Relaxed structures: GeO2

Films of GeO2 with (0001) faces were cut to different thicknesses. Each has the bulk's composition, and bare surfaces. The in-plane lattice was held at the bulk's, and all atoms relaxed.

GeO2 (P3121), relaxed in PBEsol+SOC (our DFT code):
{"group": "P3_121", "cell": {"a": 4.99, "c": 5.691}, "sites": [["Ge", "3a", 0, 0.5489, "2/3"], ["O", "6c", 0.0894, 0.3942, 0.9124]]}

The (0001) surface of GeO2 (P3121), 5.7 Å film, relaxed in PBEsol (GPAW) (doubtful):
9
Lattice="4.9791 0 0 -2.4896 4.312 0 0 0 17.7926" pbc="T T F"
O 1.376 2.933 6.486
Ge 0.677 4.128 7.396
O 3.769 1.461 7.525
O -0.852 4.145 8.369
Ge -1.474 2.553 8.896
O 1.816 2.81 9.424
O -0.66 1.778 10.267
Ge 1.066 1.477 10.397
O 1.751 0.275 11.306

The (0001) surface of GeO2 (P3121), 5.7 Å film, relaxed in PBEsol+SOC (our DFT code):
9
Lattice="4.9896 0 0 -2.4948 4.3212 0 0 0 17.7926" pbc="T T F"
O 1.337 2.958 6.48
Ge 0.655 4.134 7.382
O 3.739 1.44 7.544
O -0.852 4.115 8.36
Ge -1.467 2.541 8.896
O 1.852 2.795 9.433
O -0.622 1.803 10.249
Ge 1.082 1.499 10.41
O 1.76 0.321 11.312

The (0001) surface of GeO2 (P3121), 9.5 Å film, relaxed in PBEsol+SOC (our DFT code):
15
Lattice="4.9896 0 0 -2.4948 4.3212 0 0 0 21.5873" pbc="T T F"
O 1.093 2.713 7.247
O 3.556 1.426 7.317
O -1.494 4.233 7.584
Ge 0.178 1.403 7.962
Ge 2.662 2.763 8.011
O -0.011 1.64 9.699
O 2.575 2.671 9.767
Ge 1.251 2.166 10.794
O 1.025 3.565 11.82
O 1.426 0.81 11.888
Ge 1.126 0.856 13.626
Ge 1.062 3.687 13.576
O 4.412 0.823 14.004
O 1.803 2.303 14.34
O -0.543 3.793 14.271

The (0001) surface of GeO2 (P3121), 13.3 Å film, relaxed in PBEsol (GPAW) (doubtful):
21
Lattice="4.9791 0 0 -2.4896 4.312 0 0 0 25.3821" pbc="T T F"
O -0.17 2.913 7.297
O 2.319 1.548 7.409
O 4.781 0.107 7.493
Ge 3.953 1.563 8.047
Ge 1.446 2.965 7.99
O 3.871 1.69 9.827
O 1.41 2.99 9.764
Ge 0.359 1.999 10.78
O 0.926 0.374 11.21
O 0.277 2.866 12.322
Ge 1.814 0 12.691
O 2.766 1.446 13.06
O -1.563 3.938 14.172
Ge 2.848 2.313 14.602
O 3.9 1.322 15.618
O 1.381 2.622 15.555
Ge 1.464 2.749 17.335
Ge 3.936 1.347 17.392
O 2.291 4.205 17.889
O -0.17 2.764 17.973
O 2.32 1.399 18.085

The (0001) surface of GeO2 (P3121), 13.3 Å film, relaxed in PBEsol+SOC (our DFT code):
21
Lattice="4.9896 0 0 -2.4948 4.3212 0 0 0 25.3821" pbc="T T F"
O -0.142 2.903 7.33
O 2.351 1.594 7.434
O 4.767 0.114 7.531
Ge 1.459 2.978 8.019
Ge 3.97 1.577 8.063
O 3.898 1.704 9.829
O 1.414 2.975 9.778
Ge 0.354 2.013 10.788
O 0.909 0.406 11.235
O 0.245 2.895 12.301
Ge 1.795 0 12.691
O 2.739 1.427 13.081
O -1.585 3.916 14.147
Ge 2.848 2.308 14.594
O 3.908 1.347 15.604
O 1.403 2.617 15.553
Ge 1.476 2.744 17.319
Ge 3.954 1.343 17.363
O -0.144 2.728 17.949
O 2.272 4.207 17.852
O 2.353 1.418 18.052

The (0001) surface of GeO2 (P3121), 17.1 Å film, relaxed in PBEsol (GPAW) (doubtful):
27
Lattice="4.9791 0 0 -2.4896 4.312 0 0 0 29.1768" pbc="T T F"
O 0.425 3.561 7.285
O 2.912 2.193 7.399
O 0.394 0.752 7.46
Ge -0.429 2.206 8.025
Ge 2.043 3.614 7.976
O -0.498 2.313 9.807
O 2.01 3.648 9.751
Ge 0.971 2.628 10.753
O 1.62 1.028 11.155
O 0.842 3.452 12.313
Ge 2.396 0.596 12.685
O 3.445 1.928 13.184
O 1.308 0.279 14.047
Ge -1.729 2.994 14.588
O 1.594 3.318 15.13
O -0.903 2.292 15.993
Ge 0.776 2.535 16.492
O 1.569 0.996 16.864
O 0.789 3.423 18.022
Ge 2.218 0.473 18.424
O 0.815 0.083 19.425
O 3.225 1.587 19.37
Ge 0.828 0.038 21.2
Ge 3.283 1.474 21.151
O 4.131 0.034 21.717
O -0.865 2.887 21.778
O 1.682 1.412 21.891

The (0001) surface of GeO2 (P3121), 17.1 Å film, relaxed in PBEsol+SOC (our DFT code):
27
Lattice="4.9896 0 0 -2.4948 4.3212 0 0 0 29.1768" pbc="T T F"
O 0.452 3.538 7.329
O 2.942 2.226 7.441
O 0.369 0.748 7.509
Ge 2.054 3.618 8.017
Ge -0.422 2.208 8.057
O -0.48 2.321 9.824
O 2.01 3.633 9.777
Ge 0.966 2.64 10.775
O 1.608 1.06 11.193
O 0.813 3.479 12.307
Ge 2.386 0.6 12.695
O 3.425 1.913 13.21
O 1.307 0.25 14.035
Ge -1.728 2.993 14.588
O 1.625 3.314 15.141
O -0.874 2.312 15.967
Ge 0.783 2.554 16.482
O 1.57 1.035 16.87
O 0.773 3.459 17.984
Ge 2.22 0.483 18.402
O 0.838 0.076 19.4
O 3.22 1.576 19.353
Ge 3.288 1.47 21.12
Ge 0.83 0.03 21.16
O 4.157 0.055 21.668
O -0.904 2.886 21.735
O 1.7 1.377 21.848
